Relaxed structures: Ni3Fe

In Ni3Fe, one Fe atom in 8 was replaced by Ga or Mo. All runs used one cell of 32 atoms, in which the atoms and the lattice relaxed.

Ga substituting for Fe in Ni3Fe (I4/mmm), 1 in 8, spin-polarized, relaxed in PBEsol (VASP):
{"group": "P4/mmm", "cell": {"a": 6.979, "c": 6.981}, "sites": [["Fe", "1c", 0.5, 0.5, 0], ["Fe", "2f", 0, 0.5, 0], ["Fe", "4k", 0.2505, 0.2505, 0.5], ["Ga", "1a", 0, 0, 0], ["Ni", "1b", 0, 0, 0.5], ["Ni", "1d", 0.5, 0.5, 0.5], ["Ni", "2e", 0, 0.5, 0.5], ["Ni", "4j", 0.2521, 0.2521, 0], ["Ni", "8s", 0, 0.2524, 0.2531], ["Ni", "8t", 0.2506, 0.5, 0.2503]]}

Mo substituting for Fe in Ni3Fe (I4/mmm), 1 in 8, spin-polarized, relaxed in PBEsol (VASP):
{"group": "P4/mmm", "cell": {"a": 6.989, "c": 7.001}, "sites": [["Fe", "1c", 0.5, 0.5, 0], ["Fe", "2f", 0, 0.5, 0], ["Fe", "4k", 0.251, 0.251, 0.5], ["Mo", "1a", 0, 0, 0], ["Ni", "1b", 0, 0, 0.5], ["Ni", "1d", 0.5, 0.5, 0.5], ["Ni", "2e", 0, 0.5, 0.5], ["Ni", "4j", 0.2514, 0.2514, 0], ["Ni", "8s", 0, 0.2523, 0.2523], ["Ni", "8t", 0.2509, 0.5, 0.2504]]}
